Relaxed structures: Be2Zr

Films of Be2Zr were cut with (11-20) or (10-11) faces. Each has the bulk's composition, and bare surfaces. The in-plane lattice was held at the bulk's, and all atoms relaxed.

Be2Zr (P6/mmm), relaxed in r2SCAN:
{"group": "P6/mmm", "cell": {"a": 3.813, "c": 3.252}, "sites": [["Be", "2d", "1/3", "2/3", 0.5], ["Zr", "1a", 0, 0, 0]]}

Be2Zr (P6/mmm), relaxed in PBEsol:
{"group": "P6/mmm", "cell": {"a": 3.789, "c": 3.217}, "sites": [["Be", "2d", "1/3", "2/3", 0.5], ["Zr", "1a", 0, 0, 0]]}

Be2Zr (P6/mmm), relaxed in r2SCAN+D3(BJ):
{"group": "P6/mmm", "cell": {"a": 3.789, "c": 3.233}, "sites": [["Be", "2d", "1/3", "2/3", 0.5], ["Zr", "1a", 0, 0, 0]]}

The (11-20) surface of Be2Zr (P6/mmm), 9.5 Å film, relaxed in r2SCAN:
15
Lattice="3.2522 0 0 0 6.6043 0 0 0 20.5778" pbc="T T F"
Be 1.626 1.088 6.573
Zr 0 3.302 6.593
Be 1.626 5.516 6.573
Zr 0 0 8.392
Be 1.626 2.223 8.397
Be 1.626 4.381 8.397
Be 1.626 1.094 10.289
Zr 0 3.302 10.289
Be 1.626 5.51 10.289
Zr 0 0 12.186
Be 1.626 2.223 12.181
Be 1.626 4.381 12.181
Be 1.626 1.088 14.004
Zr 0 3.302 13.984
Be 1.626 5.516 14.004

The (11-20) surface of Be2Zr (P6/mmm), 9.5 Å film, relaxed in PBEsol:
15
Lattice="3.2169 0 0 0 6.5626 0 0 0 20.5778" pbc="T T F"
Be 1.608 1.082 6.587
Zr 0 3.281 6.613
Be 1.608 5.481 6.587
Zr 0 0 8.401
Be 1.608 2.209 8.408
Be 1.608 4.354 8.408
Be 1.608 1.088 10.289
Zr 0 3.281 10.289
Be 1.608 5.475 10.289
Zr 0 0 12.177
Be 1.608 2.209 12.17
Be 1.608 4.354 12.17
Be 1.608 1.082 13.99
Zr 0 3.281 13.965
Be 1.608 5.481 13.99

The (11-20) surface of Be2Zr (P6/mmm), 9.5 Å film, relaxed in r2SCAN+D3(BJ):
15
Lattice="3.2333 0 0 0 6.5637 0 0 0 20.5778" pbc="T T F"
Be 1.617 1.082 6.579
Zr 0 3.282 6.594
Be 1.617 5.482 6.579
Zr 0 0 8.401
Be 1.617 2.209 8.402
Be 1.617 4.354 8.402
Be 1.617 1.088 10.289
Zr 0 3.282 10.289
Be 1.617 5.476 10.289
Zr 0 0 12.177
Be 1.617 2.209 12.176
Be 1.617 4.354 12.176
Be 1.617 1.082 13.999
Zr 0 3.282 13.984
Be 1.617 5.482 13.999

The (10-11) surface of Be2Zr (P6/mmm), 9.2 Å film, relaxed in r2SCAN:
12
Lattice="5.0116 0.0039 0 -1.4533 3.5252 0 0 0 20.6571" pbc="T T F"
Zr 2.332 0.961 6.778
Be -0.104 2.019 7.035
Be 3.333 3.436 7.491
Be 1.499 2.68 8.539
Be 1.435 0.592 9.297
Zr 3.956 1.631 9.418
Zr 1.532 2.694 11.239
Be 0.495 0.204 11.361
Be 3.989 1.645 12.118
Be 2.155 0.889 13.166
Be 0.581 2.302 13.622
Zr 3.157 3.364 13.879

The (10-11) surface of Be2Zr (P6/mmm), 9.2 Å film, relaxed in PBEsol:
12
Lattice="4.9703 0 0 -1.4441 3.5029 0 0 0 20.6571" pbc="T T F"
Zr 2.323 0.958 6.806
Be -0.102 2.007 7.069
Be 3.303 3.411 7.52
Be 1.48 2.659 8.551
Be 1.418 0.584 9.303
Zr 3.916 1.615 9.432
Zr 1.524 2.677 11.225
Be 0.496 0.205 11.354
Be 3.96 1.632 12.106
Be 2.137 0.881 13.137
Be 0.572 2.285 13.588
Zr 3.117 3.334 13.851

The (10-11) surface of Be2Zr (P6/mmm), 9.2 Å film, relaxed in r2SCAN+D3(BJ):
12
Lattice="4.9814 0.0042 0 -1.4444 3.5035 0 0 0 20.6571" pbc="T T F"
Zr 2.319 0.956 6.777
Be -0.104 2.007 7.049
Be 3.312 3.415 7.508
Be 1.488 2.663 8.544
Be 1.421 0.586 9.293
Zr 3.929 1.62 9.427
Zr 1.527 2.679 11.23
Be 0.498 0.205 11.364
Be 3.968 1.636 12.114
Be 2.144 0.884 13.149
Be 0.578 2.288 13.608
Zr 3.137 3.343 13.88
